Relaxed structures: Ag2F

In Ag2F, every Ag atom was replaced by Li or In. Each began in the structure of Ag2F, and the atoms and the lattice relaxed within its symmetry.

Ag2F (P-3m1), relaxed in PBEsol (SIESTA):
{"group": "P-3m1", "cell": {"a": 2.953, "c": 5.702}, "sites": [["Ag", "2d", "1/3", "2/3", 0.3058], ["F", "1a", 0, 0, 0]]}

Li2F (P-3m1), relaxed in PBE (our DFT code):
{"group": "P-3m1", "cell": {"a": 2.894, "c": 5.069}, "sites": [["F", "1a", 0, 0, 0], ["Li", "2d", "1/3", "2/3", 0.2318]]}

Li2F (P-3m1), relaxed in r2SCAN (our DFT code):
{"group": "P-3m1", "cell": {"a": 2.848, "c": 5.058}, "sites": [["F", "1a", 0, 0, 0], ["Li", "2d", "1/3", "2/3", 0.2299]]}

In2F (P-3m1), unstable to distortion according to a learned potential, relaxed in PBE (our DFT code):
{"group": "P-3m1", "cell": {"a": 3.315, "c": 6.87}, "sites": [["F", "1a", 0, 0, 0], ["In", "2d", "1/3", "2/3", 0.2781]]}

In2F (P-3m1), unstable to distortion according to a learned potential, relaxed in PBEsol (SIESTA):
{"group": "P-3m1", "cell": {"a": 3.236, "c": 6.731}, "sites": [["F", "1a", 0, 0, 0], ["In", "2d", "1/3", "2/3", 0.2785]]}

Li2F (P-3m1), held on the lattice of Ag2F, relaxed in PBE (our DFT code):
{"group": "P-3m1", "cell": {"a": 3.046, "c": 5.79}, "sites": [["F", "1a", 0, 0, 0], ["Li", "2d", "1/3", "2/3", 0.2154]]}
